Relaxed structures: YTiN2

In YTiN2, a fraction x of the Ti atoms was replaced by Zr. Every composition used one cell of 12 atoms with 3 of these sites, and the atoms and the lattice relaxed.

YTiN2 (C2/m), relaxed in r2SCAN (our DFT code):
{"group": "C2/m", "cell": {"a": 5.536, "b": 3.196, "c": 5.615, "beta": 109.2}, "sites": [["N", "4i", 0.2393, 0, 0.718], ["Ti", "2d", 0, 0.5, 0.5], ["Y", "2a", 0, 0, 0]]}

YTiN2 (C2/m), relaxed in PBEsol (our DFT code):
{"group": "C2/m", "cell": {"a": 5.49, "b": 3.17, "c": 5.578, "beta": 109.16}, "sites": [["N", "4i", 0.2391, 0, 0.7173], ["Ti", "2d", 0, 0.5, 0.5], ["Y", "2a", 0, 0, 0]]}

YTiN2 (C2/m), relaxed in vdW-DF3-opt1 (Quantum ESPRESSO):
{"group": "C2/m", "cell": {"a": 5.507, "b": 3.18, "c": 5.591, "beta": 109.18}, "sites": [["N", "4i", 0.2392, 0, 0.7176], ["Ti", "2d", 0, 0.5, 0.5], ["Y", "2a", 0, 0, 0]]}

YTiN2 (C2/m), relaxed in HSE06 (our DFT code):
{"group": "C2/m", "cell": {"a": 5.502, "b": 3.176, "c": 5.592, "beta": 109.16}, "sites": [["N", "4i", 0.2389, 0, 0.7165], ["Ti", "2d", 0, 0.5, 0.5], ["Y", "2a", 0, 0, 0]]}

YTiN2 (C2/m), relaxed in HISS (our DFT code):
{"group": "C2/m", "cell": {"a": 5.486, "b": 3.167, "c": 5.582, "beta": 109.14}, "sites": [["N", "4i", 0.2386, 0, 0.7159], ["Ti", "2d", 0, 0.5, 0.5], ["Y", "2a", 0, 0, 0]]}

Y3ZrTi2N6 (C2/m), relaxed in PBEsol (our DFT code):
{"group": "C2/m", "cell": {"a": 5.573, "b": 9.648, "c": 5.652, "beta": 109.2}, "sites": [["N", "4i", 0.2327, 0.5, 0.7211], ["N", "8j", 0.2447, 0.1703, 0.723], ["Ti", "4h", 0, 0.3339, 0.5], ["Y", "2b", 0, 0.5, 0], ["Y", "4g", 0, 0.167, 0], ["Zr", "2c", 0, 0, 0.5]]}

Y3ZrTi2N6 (C2/m), relaxed in vdW-DF3-opt1 (Quantum ESPRESSO):
{"group": "C2/m", "cell": {"a": 5.59, "b": 9.677, "c": 5.666, "beta": 109.21}, "sites": [["N", "4i", 0.233, 0.5, 0.7215], ["N", "8j", 0.2447, 0.1703, 0.7233], ["Ti", "4h", 0, 0.3339, 0.5], ["Y", "2b", 0, 0.5, 0], ["Y", "4g", 0, 0.1671, 0], ["Zr", "2c", 0, 0, 0.5]]}

Y3ZrTi2N6 (C2/m), relaxed in HSE06 (our DFT code):
{"group": "C2/m", "cell": {"a": 5.588, "b": 9.671, "c": 5.668, "beta": 109.2}, "sites": [["N", "4i", 0.2322, 0.5, 0.7205], ["N", "8j", 0.2446, 0.1704, 0.7223], ["Ti", "4h", 0, 0.334, 0.5], ["Y", "2b", 0, 0.5, 0], ["Y", "4g", 0, 0.1672, 0], ["Zr", "2c", 0, 0, 0.5]]}

Y3ZrTi2N6 (C2/m), relaxed in HISS (our DFT code):
{"group": "C2/m", "cell": {"a": 5.575, "b": 9.649, "c": 5.658, "beta": 109.19}, "sites": [["N", "4i", 0.232, 0.5, 0.72], ["N", "8j", 0.2445, 0.1705, 0.7217], ["Ti", "4h", 0, 0.334, 0.5], ["Y", "2b", 0, 0.5, 0], ["Y", "4g", 0, 0.1672, 0], ["Zr", "2c", 0, 0, 0.5]]}

Y3Zr2TiN6 (C2/m), relaxed in PBEsol (our DFT code):
{"group": "C2/m", "cell": {"a": 5.648, "b": 9.779, "c": 5.719, "beta": 109.23}, "sites": [["N", "4i", 0.2486, 0.5, 0.7281], ["N", "8j", 0.2391, 0.1636, 0.7267], ["Ti", "2c", 0, 0, 0.5], ["Y", "2b", 0, 0.5, 0], ["Y", "4g", 0, 0.166, 0], ["Zr", "4h", 0, 0.3331, 0.5]]}

Y3Zr2TiN6 (C2/m), relaxed in vdW-DF3-opt1 (Quantum ESPRESSO):
{"group": "C2/m", "cell": {"a": 5.664, "b": 9.808, "c": 5.734, "beta": 109.24}, "sites": [["N", "4i", 0.2486, 0.5, 0.7285], ["N", "8j", 0.2393, 0.1636, 0.7271], ["Ti", "2c", 0, 0, 0.5], ["Y", "2b", 0, 0.5, 0], ["Y", "4g", 0, 0.166, 0], ["Zr", "4h", 0, 0.3331, 0.5]]}

YZrN2 (C2/m), relaxed in r2SCAN (our DFT code):
{"group": "C2/m", "cell": {"a": 5.76, "b": 3.325, "c": 5.819, "beta": 109.28}, "sites": [["N", "4i", 0.2437, 0, 0.731], ["Y", "2a", 0, 0, 0], ["Zr", "2d", 0, 0.5, 0.5]]}

YZrN2 (C2/m), relaxed in PBEsol (our DFT code):
{"group": "C2/m", "cell": {"a": 5.715, "b": 3.299, "c": 5.776, "beta": 109.27}, "sites": [["N", "4i", 0.2437, 0, 0.7311], ["Y", "2a", 0, 0, 0], ["Zr", "2d", 0, 0.5, 0.5]]}

YZrN2 (C2/m), relaxed in vdW-DF3-opt1 (Quantum ESPRESSO):
{"group": "C2/m", "cell": {"a": 5.731, "b": 3.309, "c": 5.791, "beta": 109.28}, "sites": [["N", "4i", 0.2439, 0, 0.7315], ["Y", "2a", 0, 0, 0], ["Zr", "2d", 0, 0.5, 0.5]]}

YZrN2 (C2/m), relaxed in HSE06 (our DFT code):
{"group": "C2/m", "cell": {"a": 5.734, "b": 3.31, "c": 5.795, "beta": 109.27}, "sites": [["N", "4i", 0.2436, 0, 0.7305], ["Y", "2a", 0, 0, 0], ["Zr", "2d", 0, 0.5, 0.5]]}
